Computed properties of GaBiS2 (C2/c)

GaBiS2 was built from AlBiS2 (C2/c) by replacing Al by Ga.

How was it computed?
PBEsol: plane-wave DFT (VASP), gave the structure
MACE-MPA-0: machine-learned potential, relaxed for itself
r2SCAN: meta-GGA DFT (VASP), relaxed for itself

Computing times, on virtual CPUs of a shared Intel Xeon server
Method | k-points | One run
PBEsol (VASP) | 11×6×5 | 4 min on 4 CPUs
r2SCAN (VASP) | 11×6×5 | 3.2 min on 12 CPUs
HSE06 (VASP) | 10×6×4 | 45 min on 16 CPUs
MACE-MPA-0 | n/a | under 1 s on 1 CPU
One run is the wall time to compute the 8-atom cell from scratch, at fixed geometry with those k-points, plus any analysis of its bands, orbitals and charges, which differs between methods. HSE06 (VASP) takes its exact exchange from every second k-point along each axis.

The formation energy's elemental references include the S8 molecule. The density of states is a broadened average over interpolated bands, and can be 20% or more from the value at the Fermi level itself. A review of the runs doubts the bulk modulus from MACE-MPA-0, as this method may have relaxed the cell to another structure than the given one.

Where are the atoms?
data_GaBiS2
_symmetry_space_group_name_H-M 'C2/c'
_symmetry_Int_Tables_number 15
_cell_length_a 16.519
_cell_length_b 3.531
_cell_length_c 6.148
_cell_angle_alpha 90
_cell_angle_beta 97.88
_cell_angle_gamma 90
loop_
_atom_site_label
_atom_site_fract_x
_atom_site_fract_y
_atom_site_fract_z
Ga1 0.25 0.75 0
S1 0.3315 0.2571 0.1966
Bi1 0 0.2039 0.75

What is known of its stability?
At 0 K, MACE-MPA-0 finds no imaginary vibration in a supercell of 32 atoms.

What does the calculation predict?
Property | Method and value
Formation energy (eV/atom) | PBEsol gives −0.467, MACE-MPA-0 gives −0.426, r2SCAN gives −0.512
Volume per atom (Å³) | PBEsol gives 22.20, MACE-MPA-0 gives 23.27, r2SCAN gives 22.67
Bulk modulus (GPa) | MACE-MPA-0 gives 73
Density of states within 0.4 eV of E_F (states/eV per atom) | PBEsol gives 0.11, r2SCAN gives 0.10

It has no band gap in PBEsol, and the states at the Fermi level are mainly Bi p. It has none in HSE06 either.